Relaxed structures: AgGaS2

Biaxial strain was applied to AgGaS2 in the (001) plane. Positive strain is tensile. The atoms and the rest of the lattice relaxed, so that the only stress is the imposed one.

AgGaS2 (I-42d), relaxed in MS0 (VASP):
{"group": "I-42d", "cell": {"a": 5.748, "c": 10.464}, "sites": [["Ag", "4a", 0, 0, 0], ["Ga", "4b", 0, 0, 0.5], ["S", "8d", 0.2114, 0.75, 0.625]]}

AgGaS2 (I-42d), relaxed in optB88-vdW (SIESTA):
{"group": "I-42d", "cell": {"a": 5.835, "c": 10.605}, "sites": [["Ag", "4a", 0, 0, 0], ["Ga", "4b", 0, 0, 0.5], ["S", "8d", 0.2152, 0.75, 0.625]]}

AgGaS2 (I-42d), -1.5% biaxial strain in the (001) plane, relaxed in r2SCAN (our DFT code):
{"group": "I-42d", "cell": {"a": 5.67, "c": 10.622}, "sites": [["Ag", "4a", 0, 0, 0], ["Ga", "4b", 0, 0, 0.5], ["S", "8d", 0.2118, 0.75, 0.625]]}

AgGaS2 (I-42d), -1.5% biaxial strain in the (001) plane, relaxed in PBEsol (our DFT code):
{"group": "I-42d", "cell": {"a": 5.567, "c": 10.726}, "sites": [["Ag", "4a", 0, 0, 0], ["Ga", "4b", 0, 0, 0.5], ["S", "8d", 0.2192, 0.75, 0.625]]}

AgGaS2 (I-42d), -1.5% biaxial strain in the (001) plane, relaxed in MS0 (VASP):
{"group": "I-42d", "cell": {"a": 5.662, "c": 10.677}, "sites": [["Ag", "4a", 0, 0, 0], ["Ga", "4b", 0, 0, 0.5], ["S", "8d", 0.2126, 0.75, 0.625]]}

AgGaS2 (I-42d), -1.5% biaxial strain in the (001) plane, relaxed in optB88-vdW (SIESTA):
{"group": "I-42d", "cell": {"a": 5.748, "c": 10.842}, "sites": [["Ag", "4a", 0, 0, 0], ["Ga", "4b", 0, 0, 0.5], ["S", "8d", 0.2163, 0.75, 0.625]]}

AgGaS2 (I-42d), -3% biaxial strain in the (001) plane, relaxed in r2SCAN (our DFT code):
{"group": "I-42d", "cell": {"a": 5.583, "c": 10.851}, "sites": [["Ag", "4a", 0, 0, 0], ["Ga", "4b", 0, 0, 0.5], ["S", "8d", 0.2129, 0.75, 0.625]]}

AgGaS2 (I-42d), -3% biaxial strain in the (001) plane, relaxed in PBEsol (our DFT code):
{"group": "I-42d", "cell": {"a": 5.482, "c": 10.951}, "sites": [["Ag", "4a", 0, 0, 0], ["Ga", "4b", 0, 0, 0.5], ["S", "8d", 0.2201, 0.75, 0.625]]}

AgGaS2 (I-42d), -3% biaxial strain in the (001) plane, relaxed in MS0 (VASP):
{"group": "I-42d", "cell": {"a": 5.575, "c": 10.881}, "sites": [["Ag", "4a", 0, 0, 0], ["Ga", "4b", 0, 0, 0.5], ["S", "8d", 0.2138, 0.75, 0.625]]}

AgGaS2 (I-42d), -3% biaxial strain in the (001) plane, relaxed in optB88-vdW (SIESTA):
{"group": "I-42d", "cell": {"a": 5.66, "c": 11.078}, "sites": [["Ag", "4a", 0, 0, 0], ["Ga", "4b", 0, 0, 0.5], ["S", "8d", 0.2173, 0.75, 0.625]]}

AgGaS2 (I-42d), -4.5% biaxial strain in the (001) plane, relaxed in r2SCAN (our DFT code):
{"group": "I-42d", "cell": {"a": 5.497, "c": 11.074}, "sites": [["Ag", "4a", 0, 0, 0], ["Ga", "4b", 0, 0, 0.5], ["S", "8d", 0.214, 0.75, 0.625]]}

AgGaS2 (I-42d), -4.5% biaxial strain in the (001) plane, relaxed in PBEsol (our DFT code):
{"group": "I-42d", "cell": {"a": 5.397, "c": 11.174}, "sites": [["Ag", "4a", 0, 0, 0], ["Ga", "4b", 0, 0, 0.5], ["S", "8d", 0.2209, 0.75, 0.625]]}

AgGaS2 (I-42d), -4.5% biaxial strain in the (001) plane, relaxed in MS0 (VASP):
{"group": "I-42d", "cell": {"a": 5.489, "c": 11.087}, "sites": [["Ag", "4a", 0, 0, 0], ["Ga", "4b", 0, 0, 0.5], ["S", "8d", 0.215, 0.75, 0.625]]}

AgGaS2 (I-42d), -4.5% biaxial strain in the (001) plane, relaxed in optB88-vdW (SIESTA):
{"group": "I-42d", "cell": {"a": 5.573, "c": 11.312}, "sites": [["Ag", "4a", 0, 0, 0], ["Ga", "4b", 0, 0, 0.5], ["S", "8d", 0.2184, 0.75, 0.625]]}

AgGaS2 (I-42d), -4.5% biaxial strain in the (001) plane, other dimensions held, relaxed in r2SCAN (our DFT code):
{"group": "I-42d", "cell": {"a": 5.497, "c": 10.392}, "sites": [["Ag", "4a", 0, 0, 0], ["Ga", "4b", 0, 0, 0.5], ["S", "8d", 0.2158, 0.75, 0.625]]}

AgGaS2 (I-42d), -4.5% biaxial strain in the (001) plane, other dimensions held, relaxed in PBEsol (our DFT code):
{"group": "I-42d", "cell": {"a": 5.397, "c": 10.498}, "sites": [["Ag", "4a", 0, 0, 0], ["Ga", "4b", 0, 0, 0.5], ["S", "8d", 0.2217, 0.75, 0.625]]}

AgGaS2 (I-42d), -4.5% biaxial strain in the (001) plane, other dimensions held, relaxed in MS0 (VASP):
{"group": "I-42d", "cell": {"a": 5.489, "c": 10.462}, "sites": [["Ag", "4a", 0, 0, 0], ["Ga", "4b", 0, 0, 0.5], ["S", "8d", 0.2161, 0.75, 0.625]]}

AgGaS2 (I-42d), -4.5% biaxial strain in the (001) plane, other dimensions held, relaxed in optB88-vdW (SIESTA):
{"group": "I-42d", "cell": {"a": 5.573, "c": 10.603}, "sites": [["Ag", "4a", 0, 0, 0], ["Ga", "4b", 0, 0, 0.5], ["S", "8d", 0.2191, 0.75, 0.625]]}
